Relaxed structures: Fe2Pt2PdNi

A uniaxial stress strained Fe2Pt2PdNi along [100]. Positive strain is tensile. Indices refer to the conventional cell of the ordered crystal (Cm). The atoms and the rest of the lattice relaxed, so that the only stress is the imposed one.

Fe2Pt2PdNi (Cm), +1.2% uniaxial strain along [100], spin-polarized, relaxed in LDA (VASP):
{"group": "Cm", "cell": {"a": 8.259, "b": 3.74, "c": 5.22, "beta": 106.9}, "sites": [["Fe", "2a", 0.169, 0.5, 0.3409], ["Fe", "2a", 0.4989, 0.5, 0.9945], ["Ni", "2a", 0.3326, 0, 0.6656], ["Pd", "2a", 0.1667, 0.5, 0.835], ["Pt", "2a", 0.3333, 0, 0.1642], ["Pt", "2a", 0.4996, 0.5, 0.4998]]}

Fe2Pt2PdNi (Cm), +2.4% uniaxial strain along [100], spin-polarized, relaxed in LDA (VASP):
{"group": "Cm", "cell": {"a": 8.357, "b": 3.718, "c": 5.221, "beta": 107.24}, "sites": [["Fe", "2a", 0.169, 0.5, 0.3406], ["Fe", "2a", 0.499, 0.5, 0.9949], ["Ni", "2a", 0.3325, 0, 0.6656], ["Pd", "2a", 0.1667, 0.5, 0.8348], ["Pt", "2a", 0.3333, 0, 0.1642], ["Pt", "2a", 0.4996, 0.5, 0.5]]}

Fe2Pt2PdNi (Cm), +3.6% uniaxial strain along [100], spin-polarized, relaxed in LDA (VASP):
{"group": "Cm", "cell": {"a": 8.455, "b": 3.695, "c": 5.222, "beta": 107.49}, "sites": [["Fe", "2a", 0.169, 0.5, 0.3404], ["Fe", "2a", 0.499, 0.5, 0.9951], ["Ni", "2a", 0.3325, 0, 0.6655], ["Pd", "2a", 0.1667, 0.5, 0.8346], ["Pt", "2a", 0.3332, 0, 0.1642], ["Pt", "2a", 0.4996, 0.5, 0.5001]]}

Fe2Pt2PdNi (Cm), +3.6% uniaxial strain along [100], other dimensions held, spin-polarized, relaxed in LDA (VASP):
{"group": "Cm", "cell": {"a": 8.455, "b": 3.762, "c": 5.234, "beta": 107.03}, "sites": [["Fe", "2a", 0.1698, 0.5, 0.3419], ["Fe", "2a", 0.4984, 0.5, 0.994], ["Ni", "2a", 0.3324, 0, 0.6652], ["Pd", "2a", 0.1665, 0.5, 0.8352], ["Pt", "2a", 0.3334, 0, 0.1643], ["Pt", "2a", 0.4996, 0.5, 0.4994]]}
